Monoclinic SnHfTa2S8 from first principles

SnHfTa2S8 was built from SnHfNb2S8 (P2/m; itself made from SnS2 by substitution) by replacing Nb by Ta.

Method
We optimised the atoms and lattice with plane-wave rVV10 in the DFT code, keeping the symmetry. For comparison we relaxed it with the hybrid HSE06+D3(BJ) and r2SCAN+D3(BJ).

Computing times, on virtual CPUs of a shared Intel Xeon server
Method | k-points | One run
rVV10 | 5×8×3 | 2.7 min on 1 CPU
r2SCAN+D3(BJ) | 5×8×3 | 1.9 min on 1 CPU
HSE03 | 3×5×2 | 2.3 min on 2 CPUs
HSE06+D3(BJ) | 5×8×3 | 3 min on 6 CPUs
One run is the wall time to compute the 12-atom cell from scratch, at fixed geometry with those k-points, plus any analysis of its bands, orbitals and charges, which differs between methods.

The formation energy's elemental references include the S8 molecule. HSE06+D3(BJ): In tests on layered crystals, this functional made a layer's own lattice about 1% too small, and put the layers about 3% too close. HSE06+D3(BJ) tends to make a metal's bands too wide and its moments too large, so a GGA is often nearer to measurement. The density of states is a broadened average over interpolated bands, and can be 20% or more from the value at the Fermi level itself. The geometry comes from the rVV10 functional, which tends to make lattice constants too large, by up to about 3%.

Structure
The crystal is monoclinic (P2/m). Its primitive cell in extended XYZ format, in Å:
12
Lattice="6.3662 0 0.0343 0 3.5631 0 0.0671 0 11.6259" pbc="T T T"
S 1.218 1.782 1.498
S 2.199 0 4.367
S 1.155 1.782 7.287
S 2.273 0 10.176
S 4.16 0 1.484
S 5.279 1.782 4.374
S 4.235 0 7.293
S 5.215 1.782 10.162
Ta 3.183 1.782 0.017
Ta 3.217 1.782 5.83
Sn 0 0 0
Hf 0.034 0 5.813

Properties
Formation energy (eV/atom): rVV10 gives −1.078, HSE06+D3(BJ) gives −1.178, r2SCAN+D3(BJ) gives −1.200
Volume per atom (Å³): rVV10 gives 21.98, HSE06+D3(BJ) gives 20.03, r2SCAN+D3(BJ) gives 21.35
Bulk modulus (GPa): rVV10 gives 40
Density of states within 0.4 eV of E_F (states/eV per atom): rVV10 gives 0.41, HSE06+D3(BJ) gives 0.29, r2SCAN+D3(BJ) gives 0.37
Shear modulus (GPa): rVV10 gives 25

It has no band gap in rVV10, and the states at the Fermi level are mainly Ta d and S p. It has none in HSE06+D3(BJ) either.

Stability
At 0 K, rVV10 finds no imaginary vibration at the zone centre.